Relaxed structures: Pu

Biaxial strain was applied to pure Pu in the (010) plane. Positive strain is tensile. The atoms and the rest of the lattice relaxed, so that the only stress is the imposed one.

Pu (Fddd), relaxed in PBEsol:
{"group": "Fddd", "origin": 2, "cell": {"a": 3.475, "b": 5.515, "c": 7.017}, "sites": [["Pu", "8a", 0.125, 0.125, 0.125]]}

Pu (Fddd), relaxed in LDA+SOC (doubtful: it relaxed to a cell whose proportions differ from the given one's by over 8%):
{"group": "Fddd", "origin": 2, "cell": {"a": 3.377, "b": 5.528, "c": 7.148}, "sites": [["Pu", "8a", 0.125, 0.125, 0.125]]}

Pu (Fddd), relaxed in HISS (doubtful: it relaxed to a cell whose proportions differ from the given one's by over 8%):
{"group": "Fddd", "origin": 2, "cell": {"a": 3.813, "b": 5.38, "c": 6.69}, "sites": [["Pu", "8a", 0.125, 0.125, 0.125]]}

Pu (Fddd), relaxed in HSE06:
{"group": "Fddd", "origin": 2, "cell": {"a": 3.686, "b": 5.437, "c": 6.758}, "sites": [["Pu", "8a", 0.125, 0.125, 0.125]]}

Pu (Fddd), +1.2% biaxial strain in the (010) plane, relaxed in r2SCAN (doubtful):
{"group": "Fddd", "origin": 2, "cell": {"a": 3.658, "b": 5.513, "c": 6.945}, "sites": [["Pu", "8a", 0.125, 0.125, 0.125]]}

Pu (Fddd), +1.2% biaxial strain in the (010) plane, relaxed in PBEsol:
{"group": "Fddd", "origin": 2, "cell": {"a": 3.516, "b": 5.454, "c": 7.101}, "sites": [["Pu", "8a", 0.125, 0.125, 0.125]]}

Pu (Fddd), +1.2% biaxial strain in the (010) plane, relaxed in HISS (doubtful: it relaxed to a cell whose proportions differ from the given one's by over 8%):
{"group": "Fddd", "origin": 2, "cell": {"a": 3.858, "b": 5.335, "c": 6.77}, "sites": [["Pu", "8a", 0.125, 0.125, 0.125]]}

Pu (Fddd), +2.4% biaxial strain in the (010) plane, relaxed in r2SCAN (doubtful):
{"group": "Fddd", "origin": 2, "cell": {"a": 3.701, "b": 5.453, "c": 7.027}, "sites": [["Pu", "8a", 0.125, 0.125, 0.125]]}

Pu (Fddd), +2.4% biaxial strain in the (010) plane, relaxed in PBEsol:
{"group": "Fddd", "origin": 2, "cell": {"a": 3.558, "b": 5.395, "c": 7.186}, "sites": [["Pu", "8a", 0.125, 0.125, 0.125]]}

Pu (Fddd), +2.4% biaxial strain in the (010) plane, relaxed in HISS (doubtful: it relaxed to a cell whose proportions differ from the given one's by over 8%):
{"group": "Fddd", "origin": 2, "cell": {"a": 3.904, "b": 5.294, "c": 6.85}, "sites": [["Pu", "8a", 0.125, 0.125, 0.125]]}

Pu (Fddd), +3.6% biaxial strain in the (010) plane, relaxed in r2SCAN (doubtful):
{"group": "Fddd", "origin": 2, "cell": {"a": 3.744, "b": 5.393, "c": 7.11}, "sites": [["Pu", "8a", 0.125, 0.125, 0.125]]}

Pu (Fddd), +3.6% biaxial strain in the (010) plane, relaxed in PBEsol:
{"group": "Fddd", "origin": 2, "cell": {"a": 3.599, "b": 5.335, "c": 7.27}, "sites": [["Pu", "8a", 0.125, 0.125, 0.125]]}

Pu (Fddd), +3.6% biaxial strain in the (010) plane, relaxed in LDA+SOC (doubtful: it relaxed to a cell whose proportions differ from the given one's by over 8%):
{"group": "Fddd", "origin": 2, "cell": {"a": 3.498, "b": 5.348, "c": 7.405}, "sites": [["Pu", "8a", 0.125, 0.125, 0.125]]}

Pu (Fddd), +3.6% biaxial strain in the (010) plane, relaxed in HISS (doubtful: it relaxed to a cell whose proportions differ from the given one's by over 8%):
{"group": "Fddd", "origin": 2, "cell": {"a": 3.95, "b": 5.254, "c": 6.931}, "sites": [["Pu", "8a", 0.125, 0.125, 0.125]]}

Pu (Fddd), +3.6% biaxial strain in the (010) plane, relaxed in HSE06:
{"group": "Fddd", "origin": 2, "cell": {"a": 3.818, "b": 5.29, "c": 7.0}, "sites": [["Pu", "8a", 0.125, 0.125, 0.125]]}

Pu (Fddd), +3.6% biaxial strain in the (010) plane, other dimensions held, relaxed in r2SCAN (doubtful):
{"group": "Fddd", "origin": 2, "cell": {"a": 3.744, "b": 5.575, "c": 7.11}, "sites": [["Pu", "8a", 0.125, 0.125, 0.125]]}

Pu (Fddd), +3.6% biaxial strain in the (010) plane, other dimensions held, relaxed in PBEsol:
{"group": "Fddd", "origin": 2, "cell": {"a": 3.599, "b": 5.516, "c": 7.27}, "sites": [["Pu", "8a", 0.125, 0.125, 0.125]]}

Pu (Fddd), +3.6% biaxial strain in the (010) plane, other dimensions held, relaxed in HISS (doubtful: it relaxed to a cell whose proportions differ from the given one's by over 8%):
{"group": "Fddd", "origin": 2, "cell": {"a": 3.95, "b": 5.38, "c": 6.931}, "sites": [["Pu", "8a", 0.125, 0.125, 0.125]]}
